CaCdCl4 (P2/m)

CaCdCl4 was derived from CaCdI4 (P2/m; itself made from CaI2 by substitution) by replacing I by Cl.

The geometry is from PBE+D3(BJ) (our DFT code, 420 eV cutoff) under symmetry constraints. Single-point runs followed with the hybrid HSE06@PBE (GPAW) and all-electron LDA (Elk).

Computing times, on virtual CPUs of a shared Intel Xeon (Granite Rapids) server
Method | k-points | One run
PBE+D3(BJ) (our DFT code) | 5×7×4 | 13 s on 1 CPU
LDA (Elk) | 5×7×4 | not given
HSE06@PBE (GPAW) | 3×4×2 | not given
One run is the wall time to compute the 6-atom cell from scratch, at fixed geometry with those k-points, plus any analysis of its bands, orbitals and charges, which differs between methods.

data_CaCdCl4
_symmetry_space_group_name_H-M 'P2/m'
_symmetry_Int_Tables_number 10
_cell_length_a 5.826
_cell_length_b 3.963
_cell_length_c 6.83
_cell_angle_alpha 90
_cell_angle_beta 90.29
_cell_angle_gamma 90
loop_
_atom_site_label
_atom_site_fract_x
_atom_site_fract_y
_atom_site_fract_z
Ca1 0 0.5 0.5
Cd1 0 0 0
Cl1 0.2492 0 0.6739
Cl2 0.2448 0.5 0.1582

Ca has 6 Cl at 2.73 to 2.74 Å; Cd has 6 Cl at 2.66 to 2.67 Å.

Property | Method and value
Band gap (eV) | PBE+D3(BJ) gives 3.79, HSE06@PBE gives 5.13, LDA gives 3.46
Formation energy (eV/atom) | PBE+D3(BJ) gives −1.870
Volume per atom (Å³) | PBE+D3(BJ) gives 26.28
Mean static permittivity | PBE+D3(BJ) gives 6.3
Bulk modulus (GPa) | PBE+D3(BJ) gives 18
Harmonic-mean electron mass (m_e) | PBE+D3(BJ) gives 0.486
Mean electronic permittivity | PBE+D3(BJ) gives 3.13
Shear modulus (GPa) | PBE+D3(BJ) gives 9
Highest TO phonon at Γ (cm⁻¹) | PBE+D3(BJ) gives 262

In PBE+D3(BJ) the valence edge is mainly Cl p; the conduction edge is mainly Cd s and Cl p.

At 0 K, PBE+D3(BJ) finds no imaginary vibration at the zone centre.